Relaxed structures: AgBO2

In AgBO2, one B atom in 8 was replaced by Si or Zn. All runs used one cell of 32 atoms, in which the atoms and the lattice relaxed.

AgBO2 (C2/m), relaxed in BEEF-vdW (VASP):
{"group": "C2/m", "cell": {"a": 10.457, "b": 4.091, "c": 5.321, "beta": 111.7}, "sites": [["Ag", "4i", 0.187, 0, 0.6235], ["B", "4g", 0, 0.2514, 0], ["O", "4i", 0.0178, 0, 0.2142], ["O", "4i", 0.1098, 0.5, 0.0437]]}

Si substituting for B in AgBO2 (C2/m), 1 in 8, relaxed in r2SCAN (our DFT code):
32
Lattice="1.7906 4.1087 -4.9328 -1.7906 4.1087 4.9328 10.091 0 0.2248" pbc="T T T"
O 1.591 4.112 -3.879
Ag 9.402 4.022 -2.866
Ag 2.555 4.176 -1.823
Ag 7.775 6.115 -1.796
Ag 7.648 2.063 -1.648
O 5.23 2.091 -0.96
O 5.267 6.035 -1.008
O 10.318 4.114 -0.821
O 3.915 0.142 -0.063
O 3.977 4.081 -0.086
B 0 1.04 0
O 9.038 2.059 0.033
B 0 3.079 0
B 0 5.145 0
O 9.038 6.168 0.004
B 0 7.19 0
B 5.045 1.136 0.112
B 5.045 3.096 0.112
B 5.045 5.023 0.112
Si 5.045 7.199 0.112
O 1.053 2.059 0.192
O 1.053 6.168 0.221
O 6.176 0.142 0.288
O 6.114 4.081 0.311
O -0.227 4.114 1.045
O 4.861 2.091 1.184
O 4.824 6.035 1.233
Ag 2.443 2.063 1.872
Ag 7.536 4.176 2.048
Ag 2.316 6.115 2.021
Ag 0.689 4.022 3.091
O 8.5 4.112 4.104

Si substituting for B in AgBO2 (C2/m), 1 in 8, relaxed in PBEsol (our DFT code):
32
Lattice="1.8254 4.1308 -4.9399 -1.8254 4.1308 4.9399 10.0338 0 0.1332" pbc="T T T"
O 7.968 4.279 -4.663
O 1.572 4.134 -3.895
Ag 9.355 4.057 -2.898
Ag 2.572 4.19 -1.89
Ag 7.76 6.164 -1.91
Ag 7.639 2.07 -1.776
O 5.238 2.102 -1.001
O 5.286 6.058 -1.047
O 10.315 4.134 -0.901
O 3.957 4.099 -0.176
O 8.995 2.069 -0.114
O 8.997 6.2 -0.145
B 0 1.044 0
B 0 3.095 0
B 0 5.171 0
B 0 7.227 0
B 5.017 1.14 0.067
B 5.017 3.112 0.067
B 5.017 5.048 0.067
Si 5.017 7.236 0.067
O 1.039 2.069 0.247
O 6.077 4.099 0.309
O 1.037 6.2 0.278
O -0.282 4.134 1.034
O 4.796 2.102 1.135
O 4.748 6.058 1.18
Ag 2.394 2.07 1.909
Ag 7.462 4.19 2.023
Ag 2.274 6.164 2.044
Ag 0.679 4.057 3.031
O 8.462 4.134 4.029
O 2.066 4.279 4.796

Si substituting for B in AgBO2 (C2/m), 1 in 8, relaxed in BEEF-vdW (VASP):
32
Lattice="1.9345 4.163 -5.0851 -1.9345 4.163 5.0851 10.512 0 0.0902" pbc="T T T"
O 8.321 4.298 -4.826
O 1.683 4.166 -4.033
Ag 9.881 4.115 -3.064
Ag 8.114 6.21 -1.964
Ag 2.648 4.218 -1.898
Ag 7.984 2.075 -1.807
O 5.506 6.115 -1.08
O 5.477 2.113 -1.029
O 10.789 4.168 -0.952
O 4.186 4.132 -0.179
O 9.464 6.249 -0.174
O 9.463 2.086 -0.149
B 0 1.051 0
B 5.256 1.146 0.045
B 0 3.12 0
B 5.256 3.133 0.045
B 5.256 5.086 0.045
B 0 5.213 0
B 0 7.285 0
Si 5.256 7.289 0.045
O 1.049 2.086 0.239
O 6.326 4.132 0.27
O 1.048 6.249 0.264
O -0.277 4.168 1.042
O 5.035 2.113 1.119
O 5.006 6.115 1.17
Ag 2.528 2.075 1.897
Ag 7.864 4.218 1.988
Ag 2.398 6.21 2.054
Ag 0.631 4.115 3.154
O 8.829 4.166 4.124
O 2.191 4.298 4.916

Zn substituting for B in AgBO2 (C2/m), 1 in 8, relaxed in r2SCAN (our DFT code):
32
Lattice="1.7984 4.2247 -4.7738 -1.7984 4.2247 4.7738 9.9713 0 0.1647" pbc="T T T"
O 1.627 4.22 -3.729
Ag 9.118 4.342 -2.777
Ag 2.62 4.152 -1.814
Ag 7.547 1.943 -1.656
Ag 7.516 6.359 -1.654
O 5.263 5.935 -1.099
O 5.206 2.24 -1
O 10.143 4.222 -0.882
O 3.779 0.438 -0.089
O 3.899 4.142 -0.126
B 0 1.066 0
O 8.926 2.112 -0.014
B 0 3.156 0
B 0 5.284 0
O 8.925 6.334 -0.014
B 0 7.384 0
B 4.986 1.222 0.082
B 4.986 3.193 0.082
B 4.986 5.137 0.082
Zn 4.986 7.419 0.082
O 1.045 2.112 0.179
O 1.046 6.334 0.178
O 6.192 0.438 0.253
O 6.072 4.142 0.29
O -0.171 4.222 1.047
O 4.765 2.24 1.164
O 4.708 5.935 1.263
Ag 2.425 1.943 1.821
Ag 2.455 6.359 1.818
Ag 7.352 4.152 1.978
Ag 0.853 4.342 2.942
O 8.344 4.22 3.893

Zn substituting for B in AgBO2 (C2/m), 1 in 8, relaxed in PBEsol (our DFT code):
32
Lattice="1.8293 4.2407 -4.7796 -1.8293 4.2407 4.7796 9.929 0 0.0845" pbc="T T T"
O 1.623 4.231 -3.739
Ag 9.076 4.35 -2.803
Ag 2.643 4.17 -1.876
Ag 7.552 1.973 -1.765
Ag 7.513 6.385 -1.748
O 5.283 5.963 -1.134
O 5.221 2.248 -1.034
O 10.13 4.232 -0.959
O 3.761 0.439 -0.158
O 3.886 4.162 -0.198
O 8.893 2.115 -0.136
O 8.89 6.354 -0.125
B 0 1.064 0
B 4.964 1.226 0.042
B 0 3.163 0
B 4.964 3.207 0.042
B 4.964 5.161 0.042
B 0 5.3 0
B 0 7.406 0
Zn 4.964 7.449 0.042
O 6.168 0.439 0.243
O 1.036 2.115 0.22
O 1.039 6.354 0.21
O 6.043 4.162 0.282
O -0.201 4.232 1.044
O 4.708 2.248 1.119
O 4.646 5.963 1.219
Ag 2.377 1.973 1.849
Ag 2.416 6.385 1.833
Ag 7.286 4.17 1.96
Ag 0.853 4.35 2.887
O 8.306 4.231 3.824

Zn substituting for B in AgBO2 (C2/m), 1 in 8, relaxed in BEEF-vdW (VASP):
32
Lattice="1.932 4.2883 -4.913 -1.932 4.2883 4.913 10.3532 0 0.0344" pbc="T T T"
O 1.732 4.277 -3.865
Ag 9.536 4.44 -2.96
Ag 2.731 4.214 -1.902
Ag 7.823 1.95 -1.782
Ag 7.8 6.44 -1.787
O 5.491 6.025 -1.168
O 5.425 2.282 -1.068
O 10.556 4.281 -1.015
O 3.965 0.46 -0.18
O 9.307 2.136 -0.169
O 4.09 4.209 -0.218
O 9.305 6.424 -0.167
B 0 1.075 0
B 5.177 1.253 0.017
B 0 3.198 0
B 5.177 3.247 0.017
B 5.177 5.219 0.017
B 0 5.357 0
B 0 7.489 0
Zn 5.177 7.537 0.017
O 6.388 0.46 0.215
O 1.046 2.136 0.203
O 1.048 6.424 0.202
O 6.263 4.209 0.252
O -0.203 4.281 1.049
O 4.928 2.282 1.102
O 4.862 6.025 1.203
Ag 2.531 1.95 1.816
Ag 2.554 6.44 1.821
Ag 7.622 4.214 1.937
Ag 0.817 4.44 2.994
O 8.622 4.277 3.9
